Relaxed structures: Al2B6N5P3

A uniaxial stress strained Al2B6N5P3 along [1-100]. Positive strain is tensile. Indices refer to the conventional cell of the ordered crystal (P3m1). The atoms and the rest of the lattice relaxed, so that the only stress is the imposed one.

Al2B6N5P3 (P3m1), relaxed in PBEsol (VASP):
{"group": "P3m1", "cell": {"a": 2.944, "c": 19.72}, "sites": [["Al", "1a", 0, 0, 0.7655], ["Al", "1c", "2/3", "1/3", 0.6349], ["B", "1a", 0, 0, 0.0186], ["B", "1a", 0, 0, 0.2293], ["B", "1a", 0, 0, 0.4742], ["B", "1c", "2/3", "1/3", 0.1226], ["B", "1c", "2/3", "1/3", 0.3685], ["B", "1c", "2/3", "1/3", 0.8789], ["N", "1a", 0, 0, 0.1487], ["N", "1a", 0, 0, 0.3935], ["N", "1a", 0, 0, 0.6701], ["N", "1c", "2/3", "1/3", 0.0437], ["N", "1c", "2/3", "1/3", 0.7994], ["P", "1a", 0, 0, 0.919], ["P", "1c", "2/3", "1/3", 0.2688], ["P", "1c", "2/3", "1/3", 0.5142]]}

Al2B6N5P3 (P3m1), -2% uniaxial strain along [1-100], relaxed in r2SCAN (VASP):
{"group": "Cm", "cell": {"a": 5.012, "b": 2.972, "c": 19.739, "beta": 90.1}, "sites": [["Al", "2a", 0.0021, 0, 0.7651], ["Al", "2a", 0.1661, 0.5, 0.6352], ["B", "2a", 0.1658, 0.5, 0.8786], ["B", "2a", 0.1697, 0.5, 0.3685], ["B", "2a", 0.1741, 0.5, 0.1224], ["B", "2a", 0.4966, 0.5, 0.4751], ["B", "2a", 0.4979, 0.5, 0.018], ["B", "2a", 0.4995, 0.5, 0.2298], ["N", "2a", 0.0035, 0, 0.6701], ["N", "2a", 0.165, 0.5, 0.7987], ["N", "2a", 0.1714, 0.5, 0.0435], ["N", "2a", 0.4961, 0.5, 0.3941], ["N", "2a", 0.4992, 0.5, 0.1488], ["P", "2a", 0.0021, 0, 0.9184], ["P", "2a", 0.1607, 0.5, 0.5148], ["P", "2a", 0.1636, 0.5, 0.2689]]}

Al2B6N5P3 (P3m1), -2% uniaxial strain along [1-100], relaxed in PBEsol (VASP):
{"group": "Cm", "cell": {"a": 4.997, "b": 2.961, "c": 19.76, "beta": 90.02}, "sites": [["Al", "2a", 0.0035, 0, 0.7654], ["Al", "2a", 0.1681, 0.5, 0.6347], ["B", "2a", 0.1665, 0.5, 0.8789], ["B", "2a", 0.1677, 0.5, 0.3685], ["B", "2a", 0.1725, 0.5, 0.1226], ["B", "2a", 0.4953, 0.5, 0.4738], ["B", "2a", 0.4986, 0.5, 0.0187], ["B", "2a", 0.4995, 0.5, 0.2289], ["N", "2a", 0.0055, 0, 0.6704], ["N", "2a", 0.1662, 0.5, 0.7998], ["N", "2a", 0.1705, 0.5, 0.0438], ["N", "2a", 0.4957, 0.5, 0.3934], ["N", "2a", 0.4995, 0.5, 0.1487], ["P", "2a", 0.0029, 0, 0.9193], ["P", "2a", 0.1586, 0.5, 0.5143], ["P", "2a", 0.1627, 0.5, 0.2689]]}

Al2B6N5P3 (P3m1), -1% uniaxial strain along [1-100], relaxed in r2SCAN (VASP):
{"group": "Cm", "cell": {"a": 5.063, "b": 2.963, "c": 19.726, "beta": 90.07}, "sites": [["Al", "2a", 0.0008, 0, 0.7652], ["Al", "2a", 0.1659, 0.5, 0.6354], ["B", "2a", 0.1662, 0.5, 0.8786], ["B", "2a", 0.1685, 0.5, 0.3686], ["B", "2a", 0.1712, 0.5, 0.1223], ["B", "2a", 0.4982, 0.5, 0.4752], ["B", "2a", 0.4989, 0.5, 0.0179], ["B", "2a", 0.4997, 0.5, 0.2298], ["N", "2a", 0.0013, 0, 0.6701], ["N", "2a", 0.1657, 0.5, 0.7986], ["N", "2a", 0.1697, 0.5, 0.0435], ["N", "2a", 0.4978, 0.5, 0.3941], ["N", "2a", 0.4994, 0.5, 0.1488], ["P", "2a", 0.0011, 0, 0.9183], ["P", "2a", 0.1637, 0.5, 0.5148], ["P", "2a", 0.1652, 0.5, 0.2689]]}

Al2B6N5P3 (P3m1), -1% uniaxial strain along [1-100], relaxed in PBEsol (VASP):
{"group": "Cm", "cell": {"a": 5.048, "b": 2.953, "c": 19.743, "beta": 90.01}, "sites": [["Al", "2a", 0.0024, 0, 0.2345], ["Al", "2a", 0.1681, 0.5, 0.3651], ["B", "2a", 0.1666, 0.5, 0.6315], ["B", "2a", 0.1672, 0.5, 0.1211], ["B", "2a", 0.1701, 0.5, 0.8774], ["B", "2a", 0.4964, 0.5, 0.526], ["B", "2a", 0.4994, 0.5, 0.9814], ["B", "2a", 0.4996, 0.5, 0.771], ["N", "2a", 0.0035, 0, 0.3297], ["N", "2a", 0.1671, 0.5, 0.2004], ["N", "2a", 0.1692, 0.5, 0.9562], ["N", "2a", 0.4968, 0.5, 0.6066], ["N", "2a", 0.4996, 0.5, 0.8513], ["P", "2a", 0.0019, 0, 0.0809], ["P", "2a", 0.1611, 0.5, 0.4857], ["P", "2a", 0.1642, 0.5, 0.7311]]}

Al2B6N5P3 (P3m1), +1% uniaxial strain along [1-100], relaxed in r2SCAN (VASP):
{"group": "Cm", "cell": {"a": 5.165, "b": 2.941, "c": 19.701, "beta": 90.11}, "sites": [["Al", "2a", 0.0007, 0, 0.7652], ["Al", "2a", 0.3321, 0, 0.6355], ["B", "2a", 0.3332, 0, 0.8786], ["B", "2a", 0.3359, 0, 0.3686], ["B", "2a", 0.3405, 0, 0.1222], ["B", "2a", 0.4972, 0.5, 0.4755], ["B", "2a", 0.4987, 0.5, 0.0178], ["B", "2a", 0.4993, 0.5, 0.23], ["N", "2a", 0.0009, 0, 0.67], ["N", "2a", 0.3323, 0, 0.7983], ["N", "2a", 0.3386, 0, 0.0434], ["N", "2a", 0.4964, 0.5, 0.3942], ["N", "2a", 0.4985, 0.5, 0.1488], ["P", "2a", 0.0014, 0, 0.9181], ["P", "2a", 0.3294, 0, 0.5149], ["P", "2a", 0.3315, 0, 0.2688]]}

Al2B6N5P3 (P3m1), +1% uniaxial strain along [1-100], relaxed in PBEsol (VASP):
{"group": "Cm", "cell": {"a": 5.15, "b": 2.933, "c": 19.707, "beta": 90.07}, "sites": [["Al", "2a", 0.001, 0, 0.7655], ["Al", "2a", 0.3328, 0, 0.6351], ["B", "2a", 0.3331, 0, 0.8789], ["B", "2a", 0.3352, 0, 0.3685], ["B", "2a", 0.3385, 0, 0.1225], ["B", "2a", 0.4977, 0.5, 0.4744], ["B", "2a", 0.4989, 0.5, 0.0186], ["B", "2a", 0.4995, 0.5, 0.2294], ["N", "2a", 0.0016, 0, 0.6701], ["N", "2a", 0.3325, 0, 0.7993], ["N", "2a", 0.3371, 0, 0.0437], ["N", "2a", 0.4972, 0.5, 0.3936], ["N", "2a", 0.499, 0.5, 0.1487], ["P", "2a", 0.0013, 0, 0.9189], ["P", "2a", 0.3297, 0, 0.5143], ["P", "2a", 0.3315, 0, 0.2688]]}

Al2B6N5P3 (P3m1), +2% uniaxial strain along [1-100], relaxed in r2SCAN (VASP):
{"group": "Cm", "cell": {"a": 5.217, "b": 2.922, "c": 19.694, "beta": 90.37}, "sites": [["Al", "2a", 0.0018, 0, 0.7652], ["Al", "2a", 0.3301, 0, 0.6355], ["B", "2a", 0.3344, 0, 0.8786], ["B", "2a", 0.3388, 0, 0.3685], ["B", "2a", 0.3572, 0, 0.122], ["B", "2a", 0.4912, 0.5, 0.4756], ["B", "2a", 0.4958, 0.5, 0.2301], ["B", "2a", 0.4978, 0.5, 0.0176], ["N", "2a", 0.0016, 0, 0.67], ["N", "2a", 0.3318, 0, 0.7983], ["N", "2a", 0.3517, 0, 0.0435], ["N", "2a", 0.4881, 0.5, 0.3944], ["N", "2a", 0.4919, 0.5, 0.1491], ["P", "2a", 0.0046, 0, 0.918], ["P", "2a", 0.3226, 0, 0.5149], ["P", "2a", 0.3272, 0, 0.2688]]}

Al2B6N5P3 (P3m1), +2% uniaxial strain along [1-100], relaxed in PBEsol (VASP):
{"group": "Cm", "cell": {"a": 5.201, "b": 2.919, "c": 19.7, "beta": 90.19}, "sites": [["Al", "2a", 0.0021, 0, 0.7655], ["Al", "2a", 0.332, 0, 0.6351], ["B", "2a", 0.3333, 0, 0.8789], ["B", "2a", 0.3376, 0, 0.3685], ["B", "2a", 0.3471, 0, 0.1224], ["B", "2a", 0.4941, 0.5, 0.4744], ["B", "2a", 0.4975, 0.5, 0.0184], ["B", "2a", 0.4984, 0.5, 0.2294], ["N", "2a", 0.003, 0, 0.6701], ["N", "2a", 0.3319, 0, 0.7992], ["N", "2a", 0.3439, 0, 0.0437], ["N", "2a", 0.4924, 0.5, 0.3937], ["N", "2a", 0.4964, 0.5, 0.1488], ["P", "2a", 0.0032, 0, 0.9188], ["P", "2a", 0.3247, 0, 0.5143], ["P", "2a", 0.329, 0, 0.2688]]}

Al2B6N5P3 (P3m1), +2% uniaxial strain along [1-100], other dimensions held, relaxed in r2SCAN (VASP):
{"group": "Cm", "cell": {"a": 5.217, "b": 2.953, "c": 19.713, "beta": 90.0}, "sites": [["Al", "2a", 0.0018, 0, 0.2347], ["Al", "2a", 0.3319, 0, 0.3643], ["B", "2a", 0.3341, 0, 0.1214], ["B", "2a", 0.3366, 0, 0.6315], ["B", "2a", 0.3466, 0, 0.8779], ["B", "2a", 0.4941, 0.5, 0.5243], ["B", "2a", 0.4979, 0.5, 0.9824], ["B", "2a", 0.4982, 0.5, 0.7699], ["N", "2a", 0.0013, 0, 0.3301], ["N", "2a", 0.3326, 0, 0.2018], ["N", "2a", 0.3441, 0, 0.9566], ["N", "2a", 0.4927, 0.5, 0.6056], ["N", "2a", 0.4967, 0.5, 0.8511], ["P", "2a", 0.0026, 0, 0.0821], ["P", "2a", 0.3257, 0, 0.4851], ["P", "2a", 0.3298, 0, 0.7313]]}
